Relaxed structures: Mg2ScZn

In Mg2ScZn, one Sc atom in 10 was replaced by La or Ta. All runs used one cell of 40 atoms, in which the atoms and the lattice relaxed.

Mg2ScZn (I4/mmm), relaxed in r2SCAN:
{"group": "I4/mmm", "cell": {"a": 4.566, "c": 15.503}, "sites": [["Mg", "4c", 0, 0.5, 0], ["Mg", "4e", 0, 0, 0.3582], ["Sc", "4e", 0, 0, 0.1469], ["Zn", "4d", 0, 0.5, 0.25]]}

Mg2ScZn (I4/mmm), relaxed in r2SCAN+D3(BJ)-ATM:
{"group": "I4/mmm", "cell": {"a": 4.541, "c": 15.399}, "sites": [["Mg", "4c", 0, 0.5, 0], ["Mg", "4e", 0, 0, 0.3586], ["Sc", "4e", 0, 0, 0.1464], ["Zn", "4d", 0, 0.5, 0.25]]}

Mg2ScZn (I4/mmm), relaxed in HSE06:
{"group": "I4/mmm", "cell": {"a": 4.588, "c": 15.565}, "sites": [["Mg", "4c", 0, 0.5, 0], ["Mg", "4e", 0, 0, 0.3584], ["Sc", "4e", 0, 0, 0.1455], ["Zn", "4d", 0, 0.5, 0.25]]}

La substituting for Sc in Mg2ScZn (I4/mmm), 1 in 10, relaxed in r2SCAN:
{"group": "I4", "cell": {"a": 10.303, "c": 15.59}, "sites": [["La", "2a", 0, 0, 0.4555], ["Mg", "2a", 0, 0, 0.2426], ["Mg", "2a", 0, 0, 0.9566], ["Mg", "4b", 0, 0.5, 0.1007], ["Mg", "8c", 0.0959, 0.7003, 0.7407], ["Mg", "8c", 0.0978, 0.1993, 0.1009], ["Mg", "8c", 0.1025, 0.6936, 0.4583], ["Mg", "8c", 0.1047, 0.2069, 0.6036], ["Sc", "2a", 0, 0, 0.7441], ["Sc", "8c", 0.0989, 0.7018, 0.2486], ["Sc", "8c", 0.0998, 0.7019, 0.9533], ["Zn", "4b", 0, 0.5, 0.35], ["Zn", "8c", 0.1002, 0.198, 0.848], ["Zn", "8c", 0.1059, 0.2118, 0.3464]]}

La substituting for Sc in Mg2ScZn (I4/mmm), 1 in 10, relaxed in PBEsol:
{"group": "I4", "cell": {"a": 10.225, "c": 15.506}, "sites": [["La", "2a", 0, 0, 0.4556], ["Mg", "2a", 0, 0, 0.2432], ["Mg", "2a", 0, 0, 0.9568], ["Mg", "4b", 0, 0.5, 0.1005], ["Mg", "8c", 0.0959, 0.7004, 0.7408], ["Mg", "8c", 0.0979, 0.1994, 0.1009], ["Mg", "8c", 0.1024, 0.6942, 0.4581], ["Mg", "8c", 0.1044, 0.2065, 0.6033], ["Sc", "2a", 0, 0, 0.7443], ["Sc", "8c", 0.099, 0.7015, 0.2483], ["Sc", "8c", 0.0996, 0.7018, 0.9534], ["Zn", "4b", 0, 0.5, 0.3501], ["Zn", "8c", 0.1002, 0.198, 0.8482], ["Zn", "8c", 0.1057, 0.2114, 0.3466]]}

La substituting for Sc in Mg2ScZn (I4/mmm), 1 in 10, relaxed in HSE06:
{"group": "I4", "cell": {"a": 10.348, "c": 15.661}, "sites": [["La", "2a", 0, 0, 0.4566], ["Mg", "2a", 0, 0, 0.2429], ["Mg", "2a", 0, 0, 0.9567], ["Mg", "4b", 0, 0.5, 0.1007], ["Mg", "8c", 0.0958, 0.7003, 0.7405], ["Mg", "8c", 0.0979, 0.1991, 0.101], ["Mg", "8c", 0.1026, 0.694, 0.4585], ["Mg", "8c", 0.1044, 0.2068, 0.6034], ["Sc", "2a", 0, 0, 0.7426], ["Sc", "8c", 0.0991, 0.7018, 0.2472], ["Sc", "8c", 0.0997, 0.7018, 0.9547], ["Zn", "4b", 0, 0.5, 0.3501], ["Zn", "8c", 0.1001, 0.1979, 0.848], ["Zn", "8c", 0.1056, 0.2116, 0.3466]]}

Ta substituting for Sc in Mg2ScZn (I4/mmm), 1 in 10, relaxed in r2SCAN:
{"group": "I4", "cell": {"a": 10.172, "c": 15.392}, "sites": [["Mg", "2a", 0, 0, 0.2397], ["Mg", "2a", 0, 0, 0.9587], ["Mg", "4b", 0, 0.5, 0.0996], ["Mg", "8c", 0.0972, 0.1948, 0.5972], ["Mg", "8c", 0.0987, 0.7033, 0.4597], ["Mg", "8c", 0.1013, 0.1999, 0.0995], ["Mg", "8c", 0.102, 0.6998, 0.7421], ["Sc", "2a", 0, 0, 0.7485], ["Sc", "8c", 0.0994, 0.6992, 0.9532], ["Sc", "8c", 0.1004, 0.6982, 0.2456], ["Ta", "2a", 0, 0, 0.4538], ["Zn", "4b", 0, 0.5, 0.3502], ["Zn", "8c", 0.0981, 0.195, 0.3519], ["Zn", "8c", 0.1006, 0.2016, 0.8507]]}

Ta substituting for Sc in Mg2ScZn (I4/mmm), 1 in 10, relaxed in PBEsol:
{"group": "I4", "cell": {"a": 10.092, "c": 15.348}, "sites": [["Mg", "2a", 0, 0, 0.2399], ["Mg", "2a", 0, 0, 0.9585], ["Mg", "4b", 0, 0.5, 0.0997], ["Mg", "8c", 0.0973, 0.1952, 0.5975], ["Mg", "8c", 0.0987, 0.7032, 0.4594], ["Mg", "8c", 0.1013, 0.1999, 0.0995], ["Mg", "8c", 0.1019, 0.6998, 0.7422], ["Sc", "2a", 0, 0, 0.7484], ["Sc", "8c", 0.0994, 0.6993, 0.9533], ["Sc", "8c", 0.1004, 0.6983, 0.2454], ["Ta", "2a", 0, 0, 0.4542], ["Zn", "4b", 0, 0.5, 0.3502], ["Zn", "8c", 0.0982, 0.1953, 0.3517], ["Zn", "8c", 0.1006, 0.2016, 0.8507]]}

Ta substituting for Sc in Mg2ScZn (I4/mmm), 1 in 10, relaxed in r2SCAN+D3(BJ)-ATM:
{"group": "I4", "cell": {"a": 10.117, "c": 15.287}, "sites": [["Mg", "2a", 0, 0, 0.2395], ["Mg", "2a", 0, 0, 0.959], ["Mg", "4b", 0, 0.5, 0.0996], ["Mg", "8c", 0.0973, 0.195, 0.5974], ["Mg", "8c", 0.0988, 0.7032, 0.46], ["Mg", "8c", 0.1012, 0.1998, 0.0996], ["Mg", "8c", 0.1019, 0.6998, 0.7418], ["Sc", "2a", 0, 0, 0.748], ["Sc", "8c", 0.0994, 0.6992, 0.9536], ["Sc", "8c", 0.1005, 0.6983, 0.2452], ["Ta", "2a", 0, 0, 0.4542], ["Zn", "4b", 0, 0.5, 0.3502], ["Zn", "8c", 0.0983, 0.1954, 0.3518], ["Zn", "8c", 0.1006, 0.2015, 0.8507]]}

Ta substituting for Sc in Mg2ScZn (I4/mmm), 1 in 10, relaxed in HSE06:
{"group": "I4", "cell": {"a": 10.22, "c": 15.438}, "sites": [["Mg", "2a", 0, 0, 0.2394], ["Mg", "2a", 0, 0, 0.9587], ["Mg", "4b", 0, 0.5, 0.0995], ["Mg", "8c", 0.097, 0.1942, 0.5971], ["Mg", "8c", 0.0984, 0.7036, 0.4601], ["Mg", "8c", 0.1014, 0.1998, 0.0995], ["Mg", "8c", 0.1021, 0.6997, 0.7419], ["Sc", "2a", 0, 0, 0.7475], ["Sc", "8c", 0.0991, 0.6993, 0.9545], ["Sc", "8c", 0.1004, 0.6981, 0.2441], ["Ta", "2a", 0, 0, 0.4552], ["Zn", "4b", 0, 0.5, 0.3503], ["Zn", "8c", 0.0984, 0.1951, 0.3521], ["Zn", "8c", 0.1009, 0.2018, 0.8506]]}
